Relaxed structures: CaPb2Ti3O9

In CaPb2Ti3O9, every Ti atom was replaced by Zr or Sn. Each began in the structure of CaPb2Ti3O9, and the atoms and the lattice relaxed within its symmetry.

CaPb2Zr3O9 (P4mm), held on the lattice of CaPb2Ti3O9, relaxed in PBEsol (VASP):
{"group": "P4mm", "cell": {"a": 3.861, "c": 12.276}, "sites": [["Ca", "1a", 0, 0, 0.3795], ["O", "1b", 0.5, 0.5, 0.0173], ["O", "1b", 0.5, 0.5, 0.3495], ["O", "1b", 0.5, 0.5, 0.6827], ["O", "2c", 0, 0.5, 0.1619], ["O", "2c", 0, 0.5, 0.4872], ["O", "2c", 0, 0.5, 0.8246], ["Pb", "1a", 0, 0, 0.0345], ["Pb", "1a", 0, 0, 0.6985], ["Zr", "1b", 0.5, 0.5, 0.195], ["Zr", "1b", 0.5, 0.5, 0.5253], ["Zr", "1b", 0.5, 0.5, 0.8602]]}
